Relaxed structures: PtAuRuAl

In PtAuRuAl at 9 GPa, every Pt atom was replaced by Co, Ni, Rh or Ir. Each began in the structure of PtAuRuAl, and the atoms and the lattice relaxed at 9 GPa within its symmetry.

CoAuRuAl (Pmmm), at 9 GPa, spin-polarized, relaxed in PBEsol (Quantum ESPRESSO):
{"group": "Pmmm", "cell": {"a": 3.314, "b": 3.959, "c": 3.976}, "sites": [["Al", "1a", 0, 0, 0], ["Au", "1d", 0.5, 0, 0.5], ["Co", "1g", 0, 0.5, 0.5], ["Ru", "1f", 0.5, 0.5, 0]]}

NiAuRuAl (Pmmm), at 9 GPa, relaxed in PBEsol (Quantum ESPRESSO):
{"group": "Pmmm", "cell": {"a": 3.188, "b": 3.951, "c": 4.092}, "sites": [["Al", "1a", 0, 0, 0], ["Au", "1d", 0.5, 0, 0.5], ["Ni", "1g", 0, 0.5, 0.5], ["Ru", "1f", 0.5, 0.5, 0]]}

RhAuRuAl (Pmmm), at 9 GPa, relaxed in PBEsol (Quantum ESPRESSO):
{"group": "Pmmm", "cell": {"a": 3.18, "b": 4.143, "c": 4.192}, "sites": [["Al", "1a", 0, 0, 0], ["Au", "1g", 0, 0.5, 0.5], ["Rh", "1d", 0.5, 0, 0.5], ["Ru", "1f", 0.5, 0.5, 0]]}

IrAuRuAl (Pmmm), at 9 GPa, relaxed in PBEsol (Quantum ESPRESSO):
{"group": "Pmmm", "cell": {"a": 3.582, "b": 3.926, "c": 3.96}, "sites": [["Al", "1a", 0, 0, 0], ["Au", "1g", 0, 0.5, 0.5], ["Ir", "1d", 0.5, 0, 0.5], ["Ru", "1f", 0.5, 0.5, 0]]}
